Relaxed structures: Sc4AuAg2In

In Sc4AuAg2In, every In atom was replaced by Al or Cd. Each began in the structure of Sc4AuAg2In, and the atoms and the lattice relaxed within its symmetry.

Sc4AuAg2In (R-3m), relaxed in PBEsol (our DFT code):
{"group": "R-3m", "cell": {"a": 4.824, "c": 23.585}, "sites": [["Ag", "6c", 0, 0, 0.2436], ["Au", "3a", 0, 0, 0], ["In", "3b", 0, 0, 0.5], ["Sc", "6c", 0, 0, 0.1195], ["Sc", "6c", 0, 0, 0.3704]]}

Sc4AuAg2In (R-3m), relaxed in BEEF-vdW (VASP):
{"group": "R-3m", "cell": {"a": 4.924, "c": 24.068}, "sites": [["Ag", "6c", 0, 0, 0.2446], ["Au", "3a", 0, 0, 0], ["In", "3b", 0, 0, 0.5], ["Sc", "6c", 0, 0, 0.1199], ["Sc", "6c", 0, 0, 0.3708]]}

Sc4AuAg2In (R-3m), relaxed in r2SCAN+SOC (our DFT code):
{"group": "R-3m", "cell": {"a": 4.867, "c": 23.764}, "sites": [["Ag", "6c", 0, 0, 0.2428], ["Au", "3a", 0, 0, 0], ["In", "3b", 0, 0, 0.5], ["Sc", "6c", 0, 0, 0.1187], ["Sc", "6c", 0, 0, 0.3699]]}

Sc4AuAg2In (R-3m), relaxed in HSE06 (our DFT code):
{"group": "R-3m", "cell": {"a": 4.886, "c": 23.88}, "sites": [["Ag", "6c", 0, 0, 0.2448], ["Au", "3a", 0, 0, 0], ["In", "3b", 0, 0, 0.5], ["Sc", "6c", 0, 0, 0.1194], ["Sc", "6c", 0, 0, 0.3703]]}

Sc4AuAg2Al (R-3m), relaxed in PBEsol (our DFT code):
{"group": "R-3m", "cell": {"a": 4.768, "c": 23.407}, "sites": [["Ag", "6c", 0, 0, 0.2425], ["Al", "3b", 0, 0, 0.5], ["Au", "3a", 0, 0, 0], ["Sc", "6c", 0, 0, 0.1217], ["Sc", "6c", 0, 0, 0.3728]]}

Sc4AuAg2Al (R-3m), relaxed in BEEF-vdW (VASP):
{"group": "R-3m", "cell": {"a": 4.853, "c": 23.823}, "sites": [["Ag", "6c", 0, 0, 0.2444], ["Al", "3b", 0, 0, 0.5], ["Au", "3a", 0, 0, 0], ["Sc", "6c", 0, 0, 0.1232], ["Sc", "6c", 0, 0, 0.3739]]}

Sc4AuAg2Al (R-3m), relaxed in r2SCAN+SOC (our DFT code):
{"group": "R-3m", "cell": {"a": 4.807, "c": 23.573}, "sites": [["Ag", "6c", 0, 0, 0.2416], ["Al", "3b", 0, 0, 0.5], ["Au", "3a", 0, 0, 0], ["Sc", "6c", 0, 0, 0.121], ["Sc", "6c", 0, 0, 0.3723]]}

Sc4AuAg2Al (R-3m), relaxed in HSE06 (our DFT code):
{"group": "R-3m", "cell": {"a": 4.829, "c": 23.639}, "sites": [["Ag", "6c", 0, 0, 0.2438], ["Al", "3b", 0, 0, 0.5], ["Au", "3a", 0, 0, 0], ["Sc", "6c", 0, 0, 0.1221], ["Sc", "6c", 0, 0, 0.3729]]}

Sc4AuAg2Cd (R-3m), relaxed in PBEsol (our DFT code):
{"group": "R-3m", "cell": {"a": 4.81, "c": 23.549}, "sites": [["Ag", "6c", 0, 0, 0.2438], ["Au", "3a", 0, 0, 0], ["Cd", "3b", 0, 0, 0.5], ["Sc", "6c", 0, 0, 0.1204], ["Sc", "6c", 0, 0, 0.3711]]}

Sc4AuAg2Cd (R-3m), relaxed in BEEF-vdW (VASP):
{"group": "R-3m", "cell": {"a": 4.914, "c": 24.045}, "sites": [["Ag", "6c", 0, 0, 0.2443], ["Au", "3a", 0, 0, 0], ["Cd", "3b", 0, 0, 0.5], ["Sc", "6c", 0, 0, 0.1204], ["Sc", "6c", 0, 0, 0.3712]]}

Sc4AuAg2Cd (R-3m), relaxed in r2SCAN+SOC (our DFT code):
{"group": "R-3m", "cell": {"a": 4.851, "c": 23.752}, "sites": [["Ag", "6c", 0, 0, 0.2426], ["Au", "3a", 0, 0, 0], ["Cd", "3b", 0, 0, 0.5], ["Sc", "6c", 0, 0, 0.1195], ["Sc", "6c", 0, 0, 0.3705]]}

Sc4AuAg2Cd (R-3m), relaxed in HSE06 (our DFT code):
{"group": "R-3m", "cell": {"a": 4.875, "c": 23.842}, "sites": [["Ag", "6c", 0, 0, 0.2442], ["Au", "3a", 0, 0, 0], ["Cd", "3b", 0, 0, 0.5], ["Sc", "6c", 0, 0, 0.1202], ["Sc", "6c", 0, 0, 0.371]]}

Sc4AuAg2Al (R-3m), held on the lattice of Sc4AuAg2In, relaxed in r2SCAN (our DFT code):
{"group": "R-3m", "cell": {"a": 4.872, "c": 23.793}, "sites": [["Ag", "6c", 0, 0, 0.2421], ["Al", "3b", 0, 0, 0.5], ["Au", "3a", 0, 0, 0], ["Sc", "6c", 0, 0, 0.1212], ["Sc", "6c", 0, 0, 0.3724]]}

Sc4AuAg2Al (R-3m), held on the lattice of Sc4AuAg2In, relaxed in PBEsol (our DFT code):
{"group": "R-3m", "cell": {"a": 4.824, "c": 23.584}, "sites": [["Ag", "6c", 0, 0, 0.2423], ["Al", "3b", 0, 0, 0.5], ["Au", "3a", 0, 0, 0], ["Sc", "6c", 0, 0, 0.1215], ["Sc", "6c", 0, 0, 0.3726]]}

Sc4AuAg2Al (R-3m), held on the lattice of Sc4AuAg2In, relaxed in BEEF-vdW (VASP):
{"group": "R-3m", "cell": {"a": 4.923, "c": 24.068}, "sites": [["Ag", "6c", 0, 0, 0.2443], ["Al", "3b", 0, 0, 0.5], ["Au", "3a", 0, 0, 0], ["Sc", "6c", 0, 0, 0.123], ["Sc", "6c", 0, 0, 0.3737]]}

Sc4AuAg2Al (R-3m), held on the lattice of Sc4AuAg2In, relaxed in r2SCAN+SOC (our DFT code):
{"group": "R-3m", "cell": {"a": 4.867, "c": 23.764}, "sites": [["Ag", "6c", 0, 0, 0.2414], ["Al", "3b", 0, 0, 0.5], ["Au", "3a", 0, 0, 0], ["Sc", "6c", 0, 0, 0.1207], ["Sc", "6c", 0, 0, 0.3721]]}

Sc4AuAg2Al (R-3m), held on the lattice of Sc4AuAg2In, relaxed in HSE06 (our DFT code):
{"group": "R-3m", "cell": {"a": 4.886, "c": 23.881}, "sites": [["Ag", "6c", 0, 0, 0.2437], ["Al", "3b", 0, 0, 0.5], ["Au", "3a", 0, 0, 0], ["Sc", "6c", 0, 0, 0.1218], ["Sc", "6c", 0, 0, 0.3727]]}
